Relaxed structures: Pb4SnS3Se2

Biaxial strain was applied to Pb4SnS3Se2 in the (110) plane. Positive strain is tensile. Indices refer to the conventional cell of the ordered crystal (I4/mmm). The atoms and the rest of the lattice relaxed, so that the only stress is the imposed one.

Pb4SnS3Se2 (I4/mmm), +1.2% biaxial strain in the (110) plane, relaxed in r2SCAN (VASP):
{"group": "Fmmm", "cell": {"a": 6.021, "b": 6.109, "c": 30.497}, "sites": [["Pb", "8i", 0, 0, 0.2024], ["Pb", "8i", 0, 0, 0.4014], ["S", "4b", 0, 0, 0.5], ["S", "8i", 0, 0, 0.2989], ["Se", "8i", 0, 0, 0.0984], ["Sn", "4a", 0, 0, 0]]}

Pb4SnS3Se2 (I4/mmm), +1.2% biaxial strain in the (110) plane, relaxed in PBEsol (VASP):
{"group": "Fmmm", "cell": {"a": 5.95, "b": 6.031, "c": 30.109}, "sites": [["Pb", "8i", 0, 0, 0.2021], ["Pb", "8i", 0, 0, 0.4009], ["S", "4b", 0, 0, 0.5], ["S", "8i", 0, 0, 0.2995], ["Se", "8i", 0, 0, 0.0987], ["Sn", "4a", 0, 0, 0]]}

Pb4SnS3Se2 (I4/mmm), +2.4% biaxial strain in the (110) plane, relaxed in r2SCAN (VASP):
{"group": "Fmmm", "cell": {"a": 6.007, "b": 6.182, "c": 30.859}, "sites": [["Pb", "8i", 0, 0, 0.2031], ["Pb", "8i", 0, 0, 0.4022], ["S", "4b", 0, 0, 0.5], ["S", "8i", 0, 0, 0.2979], ["Se", "8i", 0, 0, 0.0978], ["Sn", "4a", 0, 0, 0]]}

Pb4SnS3Se2 (I4/mmm), +2.4% biaxial strain in the (110) plane, relaxed in PBEsol (VASP):
{"group": "Fmmm", "cell": {"a": 5.938, "b": 6.103, "c": 30.466}, "sites": [["Pb", "8i", 0, 0, 0.2024], ["Pb", "8i", 0, 0, 0.4013], ["S", "4b", 0, 0, 0.5], ["S", "8i", 0, 0, 0.299], ["Se", "8i", 0, 0, 0.0984], ["Sn", "4a", 0, 0, 0]]}

Pb4SnS3Se2 (I4/mmm), +3.6% biaxial strain in the (110) plane, relaxed in r2SCAN (VASP):
{"group": "Fmmm", "cell": {"a": 5.996, "b": 6.254, "c": 31.22}, "sites": [["Pb", "8i", 0, 0, 0.2042], ["Pb", "8i", 0, 0, 0.4038], ["S", "4b", 0, 0, 0.5], ["S", "8i", 0, 0, 0.2964], ["Se", "8i", 0, 0, 0.0965], ["Sn", "4a", 0, 0, 0]]}

Pb4SnS3Se2 (I4/mmm), +3.6% biaxial strain in the (110) plane, relaxed in PBEsol (VASP):
{"group": "Fmmm", "cell": {"a": 5.927, "b": 6.174, "c": 30.823}, "sites": [["Pb", "8i", 0, 0, 0.2031], ["Pb", "8i", 0, 0, 0.4022], ["S", "4b", 0, 0, 0.5], ["S", "8i", 0, 0, 0.298], ["Se", "8i", 0, 0, 0.0977], ["Sn", "4a", 0, 0, 0]]}

Pb4SnS3Se2 (I4/mmm), +3.6% biaxial strain in the (110) plane, other dimensions held, relaxed in r2SCAN (VASP):
{"group": "Fmmm", "cell": {"a": 6.037, "b": 6.254, "c": 31.22}, "sites": [["Pb", "8i", 0, 0, 0.2044], ["Pb", "8i", 0, 0, 0.4039], ["S", "4b", 0, 0, 0.5], ["S", "8i", 0, 0, 0.2963], ["Se", "8i", 0, 0, 0.0965], ["Sn", "4a", 0, 0, 0]]}

Pb4SnS3Se2 (I4/mmm), +3.6% biaxial strain in the (110) plane, other dimensions held, relaxed in PBEsol (VASP):
{"group": "Fmmm", "cell": {"a": 5.96, "b": 6.174, "c": 30.823}, "sites": [["Pb", "8i", 0, 0, 0.2032], ["Pb", "8i", 0, 0, 0.4022], ["S", "4b", 0, 0, 0.5], ["S", "8i", 0, 0, 0.298], ["Se", "8i", 0, 0, 0.0977], ["Sn", "4a", 0, 0, 0]]}
